Crystal record: Zr9CoNi6In14 (Fm-3m)

The starting structure is that of Zr9Co7In14 (Fm-3m), with the Co on one of its sites replaced by Ni.

Method
VASP relaxed the atoms and the lattice in PBE, with PBE PAW potentials (Co, Ni_pv, Zr_sv, In_d), a 520 eV cutoff, Gaussian smearing of 0.1 eV and 4×4×4 k-points along the computed cell's own vectors. The spins are collinear and spin–orbit coupling is left out, so no moment has an orbital part. An atom's moment is the part within a sphere round it, so the atoms' moments needn't add up to the cell's. In a test, such moments on V to Ni lay typically 0.2 to 0.4 μB from measured ordered moments.

Computing times, on virtual CPUs of a shared Intel Xeon server
Method | k-points | Work | Runs | Total CPU time
PBE (VASP) | 4×4×4 | 1 cell of 30 atoms, relaxed | 3 | 11 h
A total includes any relaxation, mostly from another method's geometry, and further runs for band edges, spin states, other properties or references, whose cells and meshes can differ.

A machine-learned potential finds that the relaxed structure, once disturbed, distorts and gains about 6 meV per atom or more. The PBE formation energy is against the pure elements, each relaxed by the same method, and has no fitted corrections. In a test on known compounds, such values lay typically 0.05 eV per atom from measured enthalpies, and over 0.18 in one case of ten. It doesn't show whether the crystal is stable against other compounds.

Results
Net spin moment of the 30-atom cell: PBE gives 0.09 μB
Formation energy: PBE gives −0.301 eV/atom
Volume: PBE gives 20.02 Å³ per atom

In PBE the state given has parallel spins, and no gap or one of under 0.1 eV. Its spins started with sizes of 2.5 μB on Co and 1.5 μB on Ni. The crystal was relaxed from a start with parallel spins. No other order was tried, so the true one is left open. The relaxation kept the symmetry of the atoms and their starting spins. Any distortions of under 0.02 Å were then averaged out.

Structure
The crystal is cubic, Fm-3m (No. 225), with a = 13.394 Å. These and the sites are of the conventional cell, and the computed one has 30 atoms.

Element | Site | Position | Spin moment in PBE (μB)
Co | 4a | 0, 0, 0 | −1.55
Ni | 24e | 0, 0, 0.2301 | 0.09
Zr | 32f | 0.1213, 0.1213, 0.1213 | 0.10
Zr | 4b | 0, 0, 1/2 | 0.09
In | 48i | 0, 0.1719, 0.3281 | 0.00
In | 8c | 1/4, 1/4, 1/4 | −0.01